NiGaP (Pmn21)

NiGaP was built from NiGeP (Pmn21) by replacing Ge by Ga.

The geometry is from r2SCAN (500 eV cutoff) under symmetry constraints. Values from PBEsol follow a separate relaxation.

Computing times, on virtual CPUs of a shared AMD EPYC server
Method | k-points | One run
r2SCAN | 13×8×7 | 1.7 min on 1 CPU
PBEsol | 13×8×7 | 65 s on 1 CPU
r2SCAN+SOC | 13×8×7 | 2.1 min on 2 CPUs
HSE06 | 11×7×6 | 1.8 min on 4 CPUs
PBEsol+DMFT (w2dynamics) | 14×6×6 | not given
One run is the wall time to compute the 6-atom cell from scratch, at fixed geometry with those k-points, plus any analysis of its bands, orbitals and charges, which differs between methods. DMFT's k-points and times are for primitive cells, which can have fewer atoms, and one run covers its bands and all the iterations of its loop.

The properties listed below are for a state with no moment on Ni. The formation energy's elemental references include orthorhombic P. The plasma energy is the unscreened one, from the bands' slopes on the Fermi surface, which was sampled on a fine grid of its own, and not on the k-mesh. It is not the plasmon's energy, which is shifted by transitions between bands. Among metals that have been measured, Drude fits to optical data mostly come within 10% of such values for simple and noble metals. They are up to about 40% lower for transition metals and their compounds, and lower still for strongly correlated ones. The mean over directions is a root mean square. The resistivity is only the part that phonons cause in a perfect, ordered crystal, by the Boltzmann equation with harmonic phonons and no thermal expansion. In tests, half of 74 compounds measured 1.1 to 2 times r2SCAN's value, or 1.2 to 2.1 times PBEsol's, in part from their defects. A quarter measured more, carbides often several times as much, and a few about a third less than was computed. The mean over directions is the inverse of the mean conductivity, and is near a polycrystal's value.

The crystal is orthorhombic (Pmn21). Its primitive cell in extended XYZ format, in Å:
6
Lattice="2.6712 0 0 0 5.5491 0 0 0 5.7242" pbc="T T T"
P 0 0.426 3.596
P 1.336 5.123 0.734
Ni 0 1.179 5.721
Ni 1.336 4.37 2.859
Ga 0 2.396 2.193
Ga 1.336 3.153 5.055

Property | Method and value
Formation energy (eV/atom) | r2SCAN gives −0.273, PBEsol gives −0.342
Volume per atom (Å³) | r2SCAN gives 14.14, PBEsol gives 13.86
Resistivity from phonons at 300 K (mean over directions), in μΩ cm | r2SCAN gives 30.1, PBEsol gives 27.1
Drude plasma energy (mean over directions), in eV | r2SCAN gives 4.08, PBEsol gives 4.10

It has no band gap in r2SCAN. It has none in HSE06 either. Dynamical mean-field theory (PBEsol+DMFT in w2dynamics; U = 8.5 eV and J = 0.93 eV on Ni d; a static U of 2 eV on P p) describes the paramagnet at 600 K. Such results depend on U and J, and some true Mott insulators stay metals. The paramagnet is a Fermi liquid. It has a mass enhancement of 1.1 and no large unscreened d moment.

At 0 K, r2SCAN finds no imaginary vibration in a supercell of 96 atoms.